Relaxed structures: Sr2HfRuO6

The amount of Cl in Sr2HfRuO6 was varied, by putting it in place of one O atom (6-fold site) in cells of 20 and 10 atoms. In each cell the atoms and the lattice relaxed.

Cl substituting for O (6-fold site) in Sr2HfRuO6 (I4/m), 8.33% Cl, spin-polarized, relaxed in PBEsol (VASP) (doubtful: the cells may differ in a second way, such as a distortion that only some of them made, so their differences needn't come from the stated change):
20
Lattice="0 0 -5.6282 5.7194 0.0483 0 -0.0728 -8.2978 0" pbc="T T T"
Sr 2.408 -6.25 -5.625
Cl 5.096 -6.104 -5.625
Ru 0.011 -4.017 -5.625
O 0.447 -2.125 -5.625
Sr 2.939 -2.093 -5.625
Hf 0.013 -0.263 -5.625
O 1.343 -8.025 -4.202
O 1.406 -4.346 -4.219
O 4.319 -3.736 -4.217
O 4.281 -0.304 -4.197
Sr 0.043 -6.241 -2.811
O 3.139 -6.228 -2.811
Hf 2.88 -4.116 -2.811
Sr -0.015 -2.163 -2.811
O 2.521 -1.994 -2.811
Ru 2.872 -0.008 -2.811
O 1.343 -8.025 -1.42
O 1.406 -4.346 -1.403
O 4.319 -3.736 -1.405
O 4.281 -0.304 -1.425

Cl substituting for O (6-fold site) in Sr2HfRuO6 (I4/m), 16.7% Cl, spin-polarized, relaxed in PBEsol (VASP):
10
Lattice="0 0 5.6319 -5.6319 0 0 2.8159 -4.6819 2.8159" pbc="T T T"
Sr 0 -2.96 2.816
Cl -2.816 -2.001 2.816
O -1.431 -4.452 4.201
O 1.431 -4.452 4.201
Ru 0 -4.402 5.632
Sr -2.816 -2.96 5.632
O 0 -2.304 5.632
Hf 0 -0.339 5.632
O -1.431 -4.452 7.063
O 1.431 -4.452 7.063
